Relaxed structures: Ba3SrMo4O16

One point defect at a time was put into Ba3SrMo4O16: O vacancy (site 2 of 16); O vacancy (site 7 of 16); O vacancy (site 16 of 16). The perfect cell has 24 atoms. Its lattice was held, and the atoms relaxed.

Ba3SrMo4O16 (P1), relaxed in PBEsol:
24
Lattice="-1.419 5.3376 0 -0.7681 -3.0597 6.6458 10.7289 0 0.0001" pbc="T T T"
O 5.484 5.125 0.317
Sr 8.036 2.138 0.42
O -0.237 1.328 0.876
Mo 4.155 1.124 1.221
O 5.561 2.211 1.19
O 2.707 2.078 1.594
O 0.196 4.496 1.67
Mo 0.124 0.038 2.042
O 8.095 4.213 2.029
O 4.439 -0.131 2.44
Ba 6.973 -1.006 2.914
O 8.087 1.469 2.994
O 0.36 0.798 3.624
Ba 1.594 3.293 3.727
O 4.164 2.392 4.166
O 0.437 -2.072 4.603
Mo 8.331 2.2 4.595
O 8.327 -2.159 4.999
O 5.913 0.206 5.111
Mo 4.473 1.194 5.434
O 3.076 0.101 5.462
O 8.61 0.913 5.786
Ba 0.473 0.131 6.223
O 3.124 -2.745 6.313

Ba3SrMo4O16 (P1), relaxed in r2SCAN+rVV10:
24
Lattice="-1.4217 5.3486 0.0001 -0.7609 -3.0636 6.6471 10.7434 -0.0016 0.0126" pbc="T T T"
O 5.487 5.138 0.321
Sr 8.047 2.14 0.432
O -0.241 1.331 0.878
Mo 4.166 1.127 1.226
O 5.568 2.216 1.192
O 2.716 2.077 1.596
O 0.199 4.524 1.669
Mo 0.124 0.041 2.04
O 8.116 4.219 2.04
O 4.448 -0.123 2.447
Ba 6.985 -1.011 2.925
O 8.102 1.475 3.006
O 0.354 0.799 3.622
Ba 1.598 3.301 3.729
O 4.176 2.383 4.171
O 0.435 -2.079 4.602
Mo 8.344 2.202 4.608
O 8.343 -2.171 5.016
O 5.927 0.21 5.126
Mo 4.487 1.196 5.445
O 3.094 0.101 5.479
O 8.623 0.918 5.799
Ba 0.482 0.135 6.226
O 3.148 -2.748 6.322

A neutral O vacancy (site 2 of 16) in Ba3SrMo4O16 (P1), 24-atom cell, relaxed in PBEsol:
23
Lattice="-1.419 5.3376 0 -0.7681 -3.0597 6.6458 10.7289 0 0.0001" pbc="T T T"
Sr 8.04 2.144 0.419
O 5.549 5.128 0.36
O -0.239 1.312 0.885
O 5.578 2.254 1.057
Mo 4.178 1.184 1.251
O 2.638 2.002 1.536
O 0.181 4.46 1.699
Mo 0.132 0.041 2.069
O 8.105 4.217 2.078
O 4.454 -0.262 2.224
Ba 6.979 -1.032 2.912
O 8.101 1.476 2.999
O 0.387 0.812 3.647
Ba 1.616 3.316 3.732
O 4.129 2.448 4.261
O 0.482 -2.097 4.647
Mo 8.35 2.202 4.601
O 8.358 -2.139 4.998
O 5.856 0.221 5.053
O 3.016 0.152 5.485
Mo 4.451 1.213 5.485
O 8.588 0.902 5.786
Ba 0.452 0.127 6.253

A neutral O vacancy (site 2 of 16) in Ba3SrMo4O16 (P1), 24-atom cell, relaxed in r2SCAN+rVV10:
23
Lattice="-1.4217 5.3486 0.0001 -0.7609 -3.0636 6.6471 10.7434 -0.0016 0.0126" pbc="T T T"
Sr 8.051 2.149 0.429
O 5.565 5.137 0.356
O -0.243 1.312 0.885
O 5.575 2.255 1.051
Mo 4.177 1.179 1.259
O 2.635 1.995 1.553
O 0.179 4.483 1.713
Mo 0.129 0.046 2.073
O 8.124 4.224 2.089
O 4.462 -0.273 2.225
Ba 6.994 -1.038 2.916
O 8.117 1.484 3.011
O 0.369 0.82 3.649
Ba 1.627 3.32 3.747
O 4.158 2.441 4.264
O 0.477 -2.092 4.647
Mo 8.364 2.209 4.612
O 8.372 -2.154 5.014
O 5.88 0.212 5.063
O 3.034 0.172 5.491
Mo 4.48 1.212 5.489
O 8.606 0.912 5.8
Ba 0.461 0.144 6.265

A neutral O vacancy (site 7 of 16) in Ba3SrMo4O16 (P1), 24-atom cell, relaxed in PBEsol:
23
Lattice="-1.419 5.3376 0 -0.7681 -3.0597 6.6458 10.7289 0 0.0001" pbc="T T T"
O 5.404 5.134 0.349
Sr 7.945 2.145 0.451
Mo 4.17 1.109 1.212
O 5.529 2.258 1.181
O 2.696 2.025 1.573
O 0.273 4.41 1.595
O 8.024 4.38 1.796
Mo 0.218 -0.067 2.053
O 4.486 -0.124 2.448
Ba 7.022 -0.987 2.965
O 7.995 1.609 3.024
O 0.352 0.876 3.537
Ba 1.608 3.282 3.697
O 4.19 2.425 4.188
O 0.457 -2.149 4.72
Mo 8.324 2.169 4.68
O 5.9 0.236 5.15
O 8.372 -2.156 5.184
O 3.057 0.11 5.415
Mo 4.447 1.212 5.454
O 8.614 0.763 5.729
Ba 0.498 0.108 6.169
O 3.157 -2.762 6.302

A neutral O vacancy (site 7 of 16) in Ba3SrMo4O16 (P1), 24-atom cell, relaxed in r2SCAN+rVV10:
23
Lattice="-1.4217 5.3486 0.0001 -0.7609 -3.0636 6.6471 10.7434 -0.0016 0.0126" pbc="T T T"
O 5.401 5.146 0.356
Sr 7.96 2.145 0.461
Mo 4.181 1.111 1.224
O 5.533 2.266 1.18
O 2.709 2.028 1.587
O 0.275 4.446 1.599
O 8.036 4.401 1.78
Mo 0.213 -0.052 2.054
O 4.503 -0.114 2.463
Ba 7.048 -0.996 2.98
O 8.001 1.627 3.02
O 0.329 0.88 3.549
Ba 1.617 3.293 3.709
O 4.208 2.419 4.198
O 0.461 -2.162 4.723
Mo 8.345 2.163 4.679
O 8.4 -2.183 5.206
O 5.911 0.236 5.168
O 3.07 0.113 5.428
Mo 4.46 1.212 5.468
O 8.631 0.748 5.711
Ba 0.502 0.107 6.181
O 3.173 -2.766 6.319

A neutral O vacancy (site 16 of 16) in Ba3SrMo4O16 (P1), 24-atom cell, relaxed in PBEsol:
23
Lattice="-1.419 5.3376 0 -0.7681 -3.0597 6.6458 10.7289 0 0.0001" pbc="T T T"
O 5.524 5.068 0.275
Sr 8.033 2.13 0.4
O -0.25 1.312 0.876
Mo 4.104 1.197 1.201
O 5.619 2.098 1.342
O 2.651 2.085 1.685
O 0.204 4.505 1.708
O 8.103 4.197 2.043
Mo 0.119 0.039 2.06
Ba 6.988 -0.974 2.862
O 8.142 1.461 2.988
O 0.337 0.806 3.642
Ba 1.571 3.287 3.771
O 4.175 2.488 4.142
O 0.446 -2.072 4.636
Mo 8.343 2.195 4.592
O 8.326 -2.169 4.965
O 5.885 0.194 5.008
O 3.061 0.168 5.34
Mo 4.477 1.228 5.351
O 8.595 0.906 5.79
Ba 0.475 0.128 6.258
O 3.138 -2.814 6.376

A neutral O vacancy (site 16 of 16) in Ba3SrMo4O16 (P1), 24-atom cell, relaxed in r2SCAN+rVV10:
23
Lattice="-1.4217 5.3486 0.0001 -0.7609 -3.0636 6.6471 10.7434 -0.0016 0.0126" pbc="T T T"
O 5.534 5.088 0.285
Sr 8.042 2.138 0.413
O -0.257 1.309 0.872
Mo 4.12 1.194 1.208
O 5.629 2.109 1.348
O 2.655 2.074 1.685
O 0.2 4.523 1.704
Mo 0.119 0.042 2.057
O 8.122 4.204 2.061
Ba 6.995 -0.975 2.874
O 8.162 1.467 2.999
O 0.336 0.812 3.636
Ba 1.582 3.3 3.77
O 4.189 2.474 4.15
O 0.448 -2.076 4.633
Mo 8.357 2.202 4.601
O 8.342 -2.177 4.975
O 5.89 0.194 5.03
O 3.075 0.169 5.364
Mo 4.487 1.231 5.373
O 8.605 0.916 5.8
Ba 0.481 0.131 6.256
O 3.17 -2.817 6.378
